Monoclinic Hf8C3N3 from first principles

The starting structure is that of Nb4N3 (I4/mmm), with Nb replaced by Hf and half of the N replaced by C in one ordered arrangement.

r2SCAN: meta-GGA DFT (VASP), gave the structure
PET-OMAD-S: machine-learned potential, relaxed for itself

Computing times, on virtual CPUs of a shared Intel Xeon server
Method | k-points | One run
r2SCAN (VASP) | 8×8×4 | 2.9 min on 16 CPUs
LAK (VASP) | 8×8×4 | 8.5 min on 8 CPUs
PET-OMAD-S | n/a | under 1 s on 1 CPU
One run is the wall time to compute the 14-atom cell from scratch, at fixed geometry with those k-points, plus any analysis of its bands, orbitals and charges, which differs between methods.

The formation energy's elemental references include diamond-cubic C. The density of states is a broadened average over interpolated bands, and can be 20% or more from the value at the Fermi level itself. The k-mesh alone can make changes of about 3% in the density of states, so its trend here is hardly resolved.

The crystal is monoclinic (C2/m). Its primitive cell in extended XYZ format, in Å:
14
Lattice="-2.2798 -5.1297 0.003 2.2798 -5.1297 0.003 0 4.0363 8.1578" pbc="T T T"
C 0 -5.176 5.134
C 0 -1.047 3.029
C 0 2.018 4.079
N 0 0.961 7.177
N 0 0 0
N 0 -7.184 0.987
Hf 0 -5.13 0.003
Hf 0 0.041 5.052
Hf 0 -4.271 7.18
Hf 0 3.019 6.121
Hf 0 -3.112 4.082
Hf 0 -1.952 0.984
Hf 0 -6.264 3.112
Hf 0 -9.242 2.043

Property | r2SCAN | PET-OMAD-S
Formation energy (eV/atom) | −1.350 | −1.302
Volume per atom (Å³) | 13.63 | 13.46
Bulk modulus (GPa) | n/a | 205
Density of states within 0.4 eV of E_F (states/eV per atom) | 0.42 | n/a

It has no band gap in r2SCAN, and the states at the Fermi level are mainly Hf d.

At 0 K, PET-OMAD-S finds no imaginary vibration in a supercell of 56 atoms.